Relaxed structures: PbZrO3

In PbZrO3, every Zr atom was replaced by Ti or Hf. Each began in the structure of PbZrO3, and the atoms and the lattice relaxed within its symmetry.

PbZrO3 (Pm-3m), unstable to distortion according to a learned potential, relaxed in PBEsol (VASP):
{"group": "Pm-3m", "cell": {"a": 4.143}, "sites": [["O", "3d", 0, 0, 0.5], ["Pb", "1b", 0.5, 0.5, 0.5], ["Zr", "1a", 0, 0, 0]]}

PbZrO3 (Pm-3m), unstable to distortion according to a learned potential, relaxed in r2SCAN (VASP):
{"group": "Pm-3m", "cell": {"a": 4.153}, "sites": [["O", "3d", 0, 0, 0.5], ["Pb", "1b", 0.5, 0.5, 0.5], ["Zr", "1a", 0, 0, 0]]}

PbHfO3 (Pm-3m), unstable to distortion according to a learned potential, relaxed in r2SCAN (VASP):
{"group": "Pm-3m", "cell": {"a": 4.11}, "sites": [["Hf", "1a", 0, 0, 0], ["O", "3d", 0, 0, 0.5], ["Pb", "1b", 0.5, 0.5, 0.5]]}

PbTiO3 (Pm-3m), held on the lattice of PbZrO3, relaxed in PBEsol (VASP):
{"group": "Pm-3m", "cell": {"a": 4.143}, "sites": [["O", "3d", 0, 0, 0.5], ["Pb", "1b", 0.5, 0.5, 0.5], ["Ti", "1a", 0, 0, 0]]}
